Relaxed structures: HfZr2N3

The amount of C in HfZr2N3 was varied, by putting it in place of one N atom (site 1 of 2) in cells of 30 and 12 atoms. In each cell the atoms and the lattice relaxed.

C substituting for N (site 1 of 2) in HfZr2N3 (Immm), 6.67% C, relaxed in r2SCAN (VASP):
30
Lattice="-4.8422 -2.2809 -4.862 -4.8422 -2.2809 4.862 -6.4597 4.569 0" pbc="T T T"
N -4.842 -2.281 -4.842
Hf -8.072 0.004 -4.847
N -9.698 0.013 -3.309
N -6.446 -0.005 -3.309
Zr -6.475 -2.291 -3.221
Zr -9.669 2.299 -3.221
N -8.077 -2.27 -1.554
N -4.842 -2.281 -1.583
Zr -11.292 0.019 -1.63
Zr -8.072 0.004 -1.647
Zr -4.852 -0.012 -1.63
N -8.067 2.278 -1.554
Hf -9.689 -2.291 -0.01
Hf -6.438 -2.285 0.019
N -12.913 -0.008 -0.005
N -9.673 -0.009 -0.006
N -6.471 0.016 -0.006
N -3.231 0.015 -0.005
Hf -9.706 2.292 0.019
Hf -6.455 2.298 -0.01
N -8.09 -2.272 1.555
C -4.842 -2.281 1.58
Zr -11.293 0.021 1.629
Zr -8.072 0.004 1.633
Zr -4.851 -0.013 1.629
N -8.054 2.279 1.555
Zr -6.445 -2.286 3.211
Zr -9.699 2.294 3.211
N -9.676 -0.003 3.311
N -6.468 0.011 3.311

C substituting for N (site 1 of 2) in HfZr2N3 (Immm), 6.67% C, relaxed in PBE (VASP):
30
Lattice="-4.8579 -2.287 -4.8729 -4.8579 -2.287 4.8729 -6.4811 4.5823 0" pbc="T T T"
N -4.858 -2.287 -4.858
Hf -8.098 0.004 -4.861
N -9.727 0.014 -3.308
N -6.47 -0.006 -3.308
Zr -6.491 -2.295 -3.231
Zr -9.706 2.303 -3.231
N -8.104 -2.278 -1.568
N -4.858 -2.287 -1.59
Zr -11.331 0.016 -1.634
Zr -8.098 0.004 -1.648
Zr -4.866 -0.008 -1.634
N -8.093 2.287 -1.568
Hf -9.72 -2.294 -0.007
Hf -6.461 -2.29 0.016
N -12.954 -0.004 -0.001
N -9.706 -0.005 -0.006
N -6.491 0.014 -0.006
N -3.243 0.013 -0.001
Hf -9.736 2.298 0.016
Hf -6.477 2.302 -0.007
N -8.111 -2.28 1.566
C -4.858 -2.287 1.592
Zr -11.33 0.019 1.632
Zr -8.098 0.004 1.637
Zr -4.867 -0.01 1.632
N -8.086 2.288 1.566
Zr -6.469 -2.291 3.223
Zr -9.728 2.299 3.223
N -9.711 -0.001 3.31
N -6.486 0.009 3.31

C substituting for N (site 1 of 2) in HfZr2N3 (Immm), 16.7% C, relaxed in r2SCAN (VASP):
12
Lattice="3.2351 4.5801 0 3.2406 -4.584 0 -1.6175 -2.2901 -4.8726" pbc="T T T"
Hf 1.636 -4.574 -4.854
N 1.62 -2.292 -4.866
Hf 1.605 -0.01 -4.854
C 0 0 -3.289
N 3.238 -0.002 -3.309
Zr -0.009 -2.258 -3.244
Zr 3.25 -2.326 -3.244
N 1.62 -2.292 -1.577
Zr 1.603 -0.008 -1.648
Zr 4.873 0.004 -1.648
N 1.618 2.29 -1.568
N 0 0 -0.009

C substituting for N (site 1 of 2) in HfZr2N3 (Immm), 16.7% C, relaxed in PBE (VASP):
12
Lattice="3.2442 4.5916 0 3.2494 -4.5952 0 -1.6221 -2.2958 -4.8843" pbc="T T T"
Hf 1.639 -4.586 -4.868
N 1.625 -2.298 -4.877
Hf 1.611 -0.009 -4.868
Zr -0.008 -2.268 -3.252
Zr 3.257 -2.327 -3.252
C 0 0 -3.29
N 3.247 -0.002 -3.31
N 1.625 -2.298 -1.588
Zr 1.61 -0.008 -1.649
Zr 4.883 0.004 -1.649
N 1.622 2.296 -1.579
N 0 0 -0.009
